Computed properties of TiW2NbO8 (Imm2)

The starting structure is that of TiO2 (P4_2/mnm), with 1/2 of the Ti replaced by W and 1/4 of the Ti replaced by Nb in one ordered arrangement.

Method
The geometry is from r2SCAN (VASP, 520 eV cutoff) under symmetry constraints. Single-point runs followed with the hybrid HSE06 (VASP). Values from PBEsol (VASP) and the machine-learned potential MACE-MPA-0 follow a separate relaxation.

Computing times, on virtual CPUs of a shared Intel Xeon server
Method | k-points | One run
r2SCAN (VASP) | 7×7×7 | not given
r2SCAN (GPAW) | 7×7×7 | 6.7 min on 8 CPUs
PBEsol (VASP) | 7×7×7 | not given
TM (VASP) | 7×7×7 | not given
HSE06 (VASP) | 6×6×6 | not given
MACE-MPA-0 | n/a | under 1 s on 1 CPU
PBEsol+DMFT (w2dynamics) | 8×8×8 | not given
One run is the wall time to compute the 12-atom cell from scratch, at fixed geometry with those k-points, plus any analysis of its bands, orbitals and charges, which differs between methods. HSE06 (VASP) takes its exact exchange from every second k-point along each axis. DMFT's k-points and times are for primitive cells, which can have fewer atoms, and one run covers its bands and all the iterations of its loop.

HSE06 tends to make a metal's bands too wide and its moments too large, so a GGA is often nearer to measurement. The density of states is a broadened average over interpolated bands, and can be 20% or more from the value at the Fermi level itself.

Structure
The crystal is orthorhombic (Imm2). Its primitive cell in extended XYZ format, in Å:
12
Lattice="-3.4235 3.4389 2.8578 3.4235 -3.4389 2.8578 3.4235 3.4389 -2.8578" pbc="T T T"
O 1.449 3.439 1.355
O 3.424 1.913 0.048
O 0 1.525 2.906
O -1.449 3.439 1.355
O 4.835 0 1.459
O 3.424 2 2.832
O 3.424 -2 2.832
O 2.012 0 1.459
Ti 0 3.439 2.837
Nb 0 0 1.581
W 0 0 4.197
W 0 3.439 0.001

Properties
Property | Method and value
Formation energy (eV/atom) | r2SCAN gives −2.526, PBEsol gives −2.411
Volume per atom (Å³) | r2SCAN gives 11.22, PBEsol gives 11.09, MACE-MPA-0 gives 12.01
Bulk modulus (GPa) | PBEsol gives 262
Density of states within 0.4 eV of E_F (states/eV per atom) | r2SCAN gives 0.42, HSE06 gives 0.26, PBEsol gives 0.45
Shear modulus (GPa) | PBEsol gives 108
Debye temperature from elasticity (K) | PBEsol gives 551

It has no band gap in r2SCAN. It has none in HSE06 either. Dynamical mean-field theory (PBEsol+DMFT in w2dynamics; U = 3.1 eV and J = 0.48 eV on Nb d; U = 4.6 eV and J = 0.57 eV on Ti d; a static U of 8 eV on O p) describes the paramagnet at 600 K. Such results depend on U and J, and some true Mott insulators stay metals. The paramagnet is a Fermi liquid. It has a mass enhancement of 1.0 and no large unscreened d moment.

Stability
At 0 K, MACE-MPA-0 finds it unstable, with imaginary vibration at the zone centre (down to 59i cm⁻¹).